Relaxed structures: Hf3Zr3PdSb2

One point defect at a time was put into Hf3Zr3PdSb2: Pd-on-Zr antisite; Pd-on-Sb antisite; Hf vacancy. The perfect cell has 27 atoms. Its lattice was held, and the atoms relaxed.

Hf3Zr3PdSb2 (P31m), relaxed in r2SCAN:
{"group": "P31m", "cell": {"a": 7.791, "c": 3.69}, "sites": [["Hf", "3c", 0, 0.7515, 0], ["Pd", "1a", 0, 0, 0.5002], ["Sb", "2b", "1/3", "2/3", 0.9999], ["Zr", "3c", 0, 0.4059, 0.5]]}

Hf3Zr3PdSb2 (P31m), relaxed in PBEsol:
{"group": "P31m", "cell": {"a": 7.735, "c": 3.641}, "sites": [["Hf", "3c", 0, 0.7499, 0], ["Pd", "1a", 0, 0, 0.5002], ["Sb", "2b", "1/3", "2/3", 0.9999], ["Zr", "3c", 0, 0.4055, 0.5]]}

A neutral Pd-on-Zr antisite in Hf3Zr3PdSb2 (P31m), 27-atom cell, relaxed in r2SCAN:
27
Lattice="-3.8953 6.7468 3.6903 -3.8953 -6.7468 3.6903 7.7905 0 3.6903" pbc="T T T"
Zr -1.629 -2.716 1.835
Pd 0.036 -0.063 1.788
Zr 3.167 0.053 1.835
Pd -1.333 2.309 2.192
Hf -1.942 0.002 3.625
Hf 0.97 1.683 3.625
Hf -2.899 5.022 3.624
Hf -2.945 -5.046 3.718
Sb -0.021 -4.472 3.673
Sb -3.926 -2.245 3.726
Sb 3.884 -2.217 3.673
Hf 0.968 -1.677 3.675
Hf 5.843 0.028 3.718
Sb 3.908 2.278 3.726
Zr 2.293 -3.971 5.484
Zr -1.542 -2.704 5.54
Pd -0.01 0.017 5.496
Zr 3.113 -0.016 5.54
Zr -4.617 0.082 5.501
Zr 2.238 4.04 5.501
Zr -1.592 2.758 5.553
Sb -3.918 -2.212 7.335
Sb 3.874 2.287 7.335
Hf 0.963 -1.668 7.418
Hf -1.928 0.024 7.38
Hf 0.944 1.682 7.38
Pd 0.002 -0.003 9.261

A neutral Pd-on-Zr antisite in Hf3Zr3PdSb2 (P31m), 27-atom cell, relaxed in PBEsol:
27
Lattice="-3.8676 6.6989 3.6408 -3.8676 -6.6989 3.6408 7.7352 0 3.6408" pbc="T T T"
Zr -1.617 -2.695 1.818
Pd 0.045 -0.077 1.771
Zr 3.142 0.053 1.818
Pd -1.324 2.293 2.018
Sb -0.013 -4.437 3.629
Sb 3.849 -2.207 3.629
Hf 0.966 -1.673 3.645
Hf -1.938 0.012 3.572
Hf 0.959 1.684 3.572
Hf -2.872 4.975 3.551
Hf -2.915 -5.002 3.679
Sb -3.892 -2.227 3.695
Hf 5.789 0.024 3.679
Sb 3.875 2.257 3.695
Zr 2.28 -3.949 5.443
Pd -0.01 0.017 5.436
Zr -4.587 0.091 5.429
Zr 2.214 4.018 5.429
Zr -1.521 -2.684 5.477
Zr 3.085 -0.025 5.477
Zr -1.579 2.735 5.459
Sb -3.895 -2.199 7.23
Sb 3.852 2.274 7.23
Hf 0.965 -1.672 7.336
Hf -1.929 0.025 7.286
Hf 0.943 1.683 7.286
Pd -0.006 0.01 9.138

A neutral Pd-on-Sb antisite in Hf3Zr3PdSb2 (P31m), 27-atom cell, relaxed in r2SCAN:
{"group": "R3", "cell": {"a": 13.494, "c": 11.071}, "sites": [["Hf", "9b", 0.0807, 0.2453, 0.3325], ["Hf", "9b", 0.0822, 0.25, 0.6677], ["Hf", "9b", 0.0828, 0.2497, 0.9999], ["Pd", "3a", 0, 0, 0.3352], ["Pd", "9b", 0.0017, 0.3343, 0.1665], ["Sb", "3a", 0, 0, 0.0047], ["Sb", "3a", 0, 0, 0.6611], ["Sb", "9b", 0.0005, 0.6655, 0.3332], ["Zr", "9b", 0.1965, 0.1345, 0.8338], ["Zr", "9b", 0.1972, 0.134, 0.1715], ["Zr", "9b", 0.198, 0.7298, 0.1612]]}

A neutral Pd-on-Sb antisite in Hf3Zr3PdSb2 (P31m), 27-atom cell, relaxed in PBEsol:
{"group": "R3", "cell": {"a": 13.398, "c": 10.922}, "sites": [["Hf", "9b", 0.0805, 0.2428, 0.3329], ["Hf", "9b", 0.0827, 0.2495, 0.6677], ["Hf", "9b", 0.0834, 0.2494, 0.9997], ["Pd", "3a", 0, 0, 0.3343], ["Pd", "9b", 0.002, 0.3344, 0.1667], ["Sb", "3a", 0, 0, 0.0038], ["Sb", "3a", 0, 0, 0.6623], ["Sb", "9b", 0.0004, 0.6676, 0.6665], ["Zr", "9b", 0.1972, 0.1346, 0.834], ["Zr", "9b", 0.1975, 0.1342, 0.1693], ["Zr", "9b", 0.1982, 0.7299, 0.1631]]}

A neutral Hf vacancy in Hf3Zr3PdSb2 (P31m), 27-atom cell, relaxed in r2SCAN:
26
Lattice="-3.8953 6.7468 3.6903 -3.8953 -6.7468 3.6903 7.7905 0 3.6903" pbc="T T T"
Zr -1.602 -2.719 1.85
Zr 3.155 0.028 1.85
Pd -0.058 0.1 1.842
Zr -1.58 2.736 1.858
Hf -2.965 -5.094 3.573
Hf 0.951 -1.648 3.565
Hf 5.894 0.021 3.573
Sb -0.03 -4.484 3.69
Sb 3.898 -2.216 3.69
Hf -1.904 0.004 3.797
Hf 0.948 1.651 3.797
Hf -2.942 5.096 3.816
Zr 2.288 -3.963 5.522
Zr -1.584 -2.733 5.518
Zr 3.159 0.006 5.518
Zr -4.653 -0.005 5.551
Zr -1.576 2.729 5.553
Zr 2.331 4.027 5.551
Pd 0.099 -0.172 5.683
Sb 0.009 -4.457 7.388
Sb -3.899 -2.252 7.373
Sb 3.855 -2.237 7.388
Hf -1.946 0.012 7.382
Hf 0.962 1.692 7.382
Sb 3.9 2.251 7.373
Pd 0.104 -0.181 9.075

A neutral Hf vacancy in Hf3Zr3PdSb2 (P31m), 27-atom cell, relaxed in PBEsol:
26
Lattice="-3.8676 6.6989 3.6408 -3.8676 -6.6989 3.6408 7.7352 0 3.6408" pbc="T T T"
Zr -1.59 -2.692 1.828
Zr 3.126 0.031 1.828
Pd -0.055 0.095 1.821
Zr -1.563 2.707 1.833
Hf -2.943 -5.048 3.52
Hf 0.951 -1.647 3.531
Hf 5.843 0.025 3.52
Sb -0.033 -4.451 3.642
Sb 3.871 -2.197 3.642
Sb -3.861 2.236 3.635
Sb -0.006 4.462 3.635
Hf -1.902 -0.002 3.753
Hf 0.953 1.646 3.753
Hf -2.916 5.051 3.755
Zr 2.279 -3.947 5.44
Zr -1.585 -2.711 5.438
Zr 3.14 0.017 5.438
Zr -4.619 -0.004 5.478
Zr -1.561 2.703 5.483
Zr 2.313 3.998 5.478
Pd 0.105 -0.181 5.62
Sb 0.018 -4.409 7.285
Sb 3.81 -2.22 7.285
Hf -1.947 0.012 7.283
Hf 0.963 1.692 7.283
Pd 0.109 -0.189 8.939
